Relaxed structures: Nb3Au

In Nb3Au, one Nb atom in 24 was replaced by Li, Ca or Pt. All runs used one cell of 32 atoms, in which the atoms and the lattice relaxed.

Li substituting for Nb in Nb3Au (Pm-3n), 1 in 24, relaxed in r2SCAN:
{"group": "I-4m2", "cell": {"a": 10.413, "c": 10.416}, "sites": [["Au", "8i", 0, 0.2454, 0.8794], ["Au", "8i", 0, 0.2521, 0.3767], ["Li", "2a", 0, 0, 0], ["Nb", "2b", 0, 0, 0.5], ["Nb", "2c", 0, 0.5, 0.25], ["Nb", "2d", 0, 0.5, 0.75], ["Nb", "4e", 0, 0, 0.2571], ["Nb", "4f", 0, 0.5, 0.5014], ["Nb", "16j", 0.1243, 0.2496, 0.1251], ["Nb", "16j", 0.126, 0.2499, 0.6267]]}

Li substituting for Nb in Nb3Au (Pm-3n), 1 in 24, relaxed in PBEsol:
{"group": "I-4m2", "cell": {"a": 10.333, "c": 10.328}, "sites": [["Au", "8i", 0, 0.2479, 0.3738], ["Au", "8i", 0, 0.2542, 0.871], ["Li", "2d", 0, 0.5, 0.75], ["Nb", "2a", 0, 0, 0], ["Nb", "2b", 0, 0, 0.5], ["Nb", "2c", 0, 0.5, 0.25], ["Nb", "4e", 0, 0, 0.2487], ["Nb", "4f", 0, 0.5, 0.0062], ["Nb", "16j", 0.1244, 0.2506, 0.6249], ["Nb", "16j", 0.1259, 0.2503, 0.1237]]}

Li substituting for Nb in Nb3Au (Pm-3n), 1 in 24, relaxed in HSE06:
{"group": "I-4m2", "cell": {"a": 10.38, "c": 10.39}, "sites": [["Au", "8i", 0, 0.2461, 0.8798], ["Au", "8i", 0, 0.2522, 0.3772], ["Li", "2a", 0, 0, 0], ["Nb", "2b", 0, 0, 0.5], ["Nb", "2c", 0, 0.5, 0.25], ["Nb", "2d", 0, 0.5, 0.75], ["Nb", "4e", 0, 0, 0.2581], ["Nb", "4f", 0, 0.5, 0.502], ["Nb", "16j", 0.1238, 0.2495, 0.1252], ["Nb", "16j", 0.126, 0.2498, 0.6275]]}

Ca substituting for Nb in Nb3Au (Pm-3n), 1 in 24, relaxed in r2SCAN:
{"group": "I-4m2", "cell": {"a": 10.472, "c": 10.496}, "sites": [["Au", "8i", 0, 0.2512, 0.3792], ["Au", "8i", 0, 0.2514, 0.8769], ["Ca", "2a", 0, 0, 0], ["Nb", "2b", 0, 0, 0.5], ["Nb", "2c", 0, 0.5, 0.25], ["Nb", "2d", 0, 0.5, 0.75], ["Nb", "4e", 0, 0, 0.2644], ["Nb", "4f", 0, 0.5, 0.5023], ["Nb", "16j", 0.1247, 0.2497, 0.6274], ["Nb", "16j", 0.1255, 0.2542, 0.1298]]}

Ca substituting for Nb in Nb3Au (Pm-3n), 1 in 24, relaxed in PBEsol:
{"group": "I-4m2", "cell": {"a": 10.389, "c": 10.399}, "sites": [["Au", "8i", 0, 0.2513, 0.3785], ["Au", "8i", 0, 0.2517, 0.8764], ["Ca", "2a", 0, 0, 0], ["Nb", "2b", 0, 0, 0.5], ["Nb", "2c", 0, 0.5, 0.25], ["Nb", "2d", 0, 0.5, 0.75], ["Nb", "4e", 0, 0, 0.263], ["Nb", "4f", 0, 0.5, 0.502], ["Nb", "16j", 0.1249, 0.2493, 0.6269], ["Nb", "16j", 0.1256, 0.2536, 0.1293]]}

Ca substituting for Nb in Nb3Au (Pm-3n), 1 in 24, relaxed in HSE06:
{"group": "I-4m2", "cell": {"a": 10.437, "c": 10.483}, "sites": [["Au", "8i", 0, 0.2514, 0.3804], ["Au", "8i", 0, 0.2526, 0.8774], ["Ca", "2a", 0, 0, 0], ["Nb", "2b", 0, 0, 0.5], ["Nb", "2c", 0, 0.5, 0.25], ["Nb", "2d", 0, 0.5, 0.75], ["Nb", "4e", 0, 0, 0.2659], ["Nb", "4f", 0, 0.5, 0.5032], ["Nb", "16j", 0.124, 0.2493, 0.6284], ["Nb", "16j", 0.1254, 0.2545, 0.1308]]}

Pt substituting for Nb in Nb3Au (Pm-3n), 1 in 24, relaxed in r2SCAN:
{"group": "I-4m2", "cell": {"a": 10.402, "c": 10.436}, "sites": [["Au", "8i", 0, 0.2557, 0.8738], ["Au", "8i", 0, 0.2563, 0.3759], ["Nb", "2b", 0, 0, 0.5], ["Nb", "2c", 0, 0.5, 0.25], ["Nb", "2d", 0, 0.5, 0.75], ["Nb", "4e", 0, 0, 0.2568], ["Nb", "4f", 0, 0.5, 0.0002], ["Nb", "16j", 0.123, 0.2439, 0.1233], ["Nb", "16j", 0.127, 0.2455, 0.6238], ["Pt", "2a", 0, 0, 0]]}

Pt substituting for Nb in Nb3Au (Pm-3n), 1 in 24, relaxed in PBEsol:
{"group": "I-4m2", "cell": {"a": 10.319, "c": 10.355}, "sites": [["Au", "8i", 0, 0.2543, 0.8739], ["Au", "8i", 0, 0.2549, 0.3756], ["Nb", "2b", 0, 0, 0.5], ["Nb", "2c", 0, 0.5, 0.25], ["Nb", "2d", 0, 0.5, 0.75], ["Nb", "4e", 0, 0, 0.2562], ["Nb", "4f", 0, 0.5, 0.0003], ["Nb", "16j", 0.1235, 0.2449, 0.1233], ["Nb", "16j", 0.1266, 0.2466, 0.6238], ["Pt", "2a", 0, 0, 0]]}

Pt substituting for Nb in Nb3Au (Pm-3n), 1 in 24, relaxed in HSE06:
{"group": "I-4m2", "cell": {"a": 10.376, "c": 10.386}, "sites": [["Au", "8i", 0, 0.2579, 0.8737], ["Au", "8i", 0, 0.2607, 0.376], ["Nb", "2b", 0, 0, 0.5], ["Nb", "2c", 0, 0.5, 0.25], ["Nb", "2d", 0, 0.5, 0.75], ["Nb", "4e", 0, 0, 0.2594], ["Nb", "4f", 0, 0.5, 0.5017], ["Nb", "16j", 0.1219, 0.241, 0.1241], ["Nb", "16j", 0.1281, 0.2428, 0.6232], ["Pt", "2a", 0, 0, 0]]}
